Tetragonal Zn5Se2Te3 from first principles

The starting structure is that of ZnTe (F-43m), with 2/5 of the Te replaced by Se in one ordered arrangement.

How was it computed?
We optimised the atoms and lattice with plane-wave PBE in VASP, keeping the symmetry. We then ran the hybrid HSE06 (VASP) on the result. For comparison we relaxed it with the machine-learned potential PET-OMat-S+D3(BJ).

Computing times, on virtual CPUs of a shared server
Method | k-points | One run
PBE (VASP) | 6×6×6 | 4.3 min on 1 CPU
r2SCAN (VASP) | 6×6×6 | 7.3 min on 4 CPUs
HSE06 (VASP) | 3×3×3 | 3.5 min on 8 CPUs
PET-OMat-S+D3(BJ) | n/a | under 1 s on 1 CPU
One run is the wall time to compute the 10-atom cell from scratch, at fixed geometry with those k-points, plus any analysis of its bands, orbitals and charges, which differs between methods.

Spin-orbit coupling is left out of the properties listed below, though the crystal holds Te.

What does the calculation predict?
Property | PBE | HSE06 | PET-OMat-S+D3(BJ)
Band gap (eV) | 0.89 | 1.85 | n/a
Formation energy (eV/atom) | −0.541 | n/a | −0.477
Volume per atom (Å³) | 27.09 | n/a | 25.93
Bulk modulus (GPa) | 48 | n/a | 53
Harmonic-mean electron mass (m_e) | 0.078 | n/a | n/a

In PBE the gap is direct; the valence edge is mainly Te p and Se p.

What has been measured?
A sample of this composition has been made, with a cell that fits F-43m (Suthagar et al., 2012).

What is known of its stability?
At 0 K, PBE finds no imaginary vibration at the zone centre.

Where are the atoms?
The crystal is tetragonal (I-4m2). Its primitive cell in extended XYZ format, in Å:
10
Lattice="0 -0.0003 -4.2559 0 4.2559 -0.0003 14.9548 -2.1278 2.1281" pbc="T T T"
Zn 11.792 2.128 -2.128
Zn 9.055 0 0
Zn 5.9 2.128 -2.128
Zn 3.163 0 0
Zn 0 2.128 -2.128
Se 10.424 2.128 0
Se 4.531 2.128 0
Te 7.477 0 -2.128
Te 1.582 0 -2.128
Te 13.373 0 -2.128